Orthorhombic Rb4MnPd3F12 from first principles

The starting structure is that of K4MgCu3F12 (Cmmm), with Mg replaced by Mn, K replaced by Rb, and Cu replaced by Pd.

VASP relaxed the atoms and the lattice in PBE+U, with PBE PAW potentials (F, Mn_pv, Rb_sv, Pd), a 520 eV cutoff, Gaussian smearing of 0.05 eV, U = 3.9 eV on Mn d and 3×3×5 k-points along the computed cell's own vectors. r2SCAN was run once at that geometry, with no U, from the same starting spins. The spins are collinear and spin–orbit coupling is left out, so no moment has an orbital part. An atom's moment is the part within a sphere round it, so the atoms' moments needn't add up to the cell's. In a test, such moments on V to Ni lay typically 0.2 to 0.4 μB from measured ordered moments.

Computing times, on virtual CPUs of a shared Intel Xeon server
Method | k-points | Work | Runs | Total CPU time
PBE+U (VASP) | 3×3×5 | 1 cell of 20 atoms, relaxed | 4 | 3.7 h
r2SCAN (VASP) | 3×3×5 | 1 cell of 20 atoms, fixed geometry | 1 | 3.9 h
A total includes any relaxation, mostly from another method's geometry, and further runs for band edges, spin states, other properties or references, whose cells and meshes can differ.

In a metal, r2SCAN tends to overstate moments. The PBE+U formation energy is against the pure elements, each relaxed by the same method but with no U on Mn. It includes the fitted corrections of Wang et al. (2021) that the Materials Project uses: −0.462 eV for each F and −1.668 eV for each Mn. In a test on known compounds, such values lay typically 0.05 eV per atom from measured enthalpies, and over 0.18 in one case of ten. It doesn't show whether the crystal is stable against other compounds.

Net spin moment of the 20-atom cell: PBE+U gives 4.91 μB, r2SCAN gives 5.18 μB
Formation energy: PBE+U gives −2.351 eV/atom
Volume: PBE+U gives 16.29 Å³ per atom

In PBE+U the state given has antiparallel spins that don't cancel, and no gap or one of under 0.1 eV. Its spins started with sizes of 5 μB on Mn. The crystal was relaxed from a start with parallel spins. No other order was tried, so the true one is left open. The relaxation kept the symmetry of the atoms and their starting spins. Any distortions of under 0.02 Å were then averaged out.

The crystal is orthorhombic, Cmmm (No. 65), with a = 8.689 Å, b = 17.314 Å, c = 4.332 Å. These and the sites are of the conventional cell, and the computed one has 20 atoms.

Element | Site | Position | Spin moment in PBE+U (μB) | Spin moment in r2SCAN (μB)
F | 4g | 0.2449, 0, 0 | −0.03 | 0.01
F | 4e | 1/4, 1/4, 0 | 0.00 | 0.00
F | 4i | 0, 0.3706, 0 | 0.00 | 0.01
F | 4i | 0, 0.1219, 0 | 0.02 | 0.02
F | 2c | 0, 1/2, 1/2 | −0.02 | 0.03
F | 4j | 0, 0.2485, 1/2 | 0.02 | 0.00
F | 2d | 0, 0, 1/2 | 0.03 | 0.05
Mn | 2a | 0, 0, 0 | 4.61 | 4.49
Rb | 8q | 0.2533, 0.1263, 1/2 | 0.00 | 0.00
Pd | 4i | 0, 0.2484, 0 | 0.27 | 0.07
Pd | 2b | 0, 1/2, 0 | −0.50 | 0.21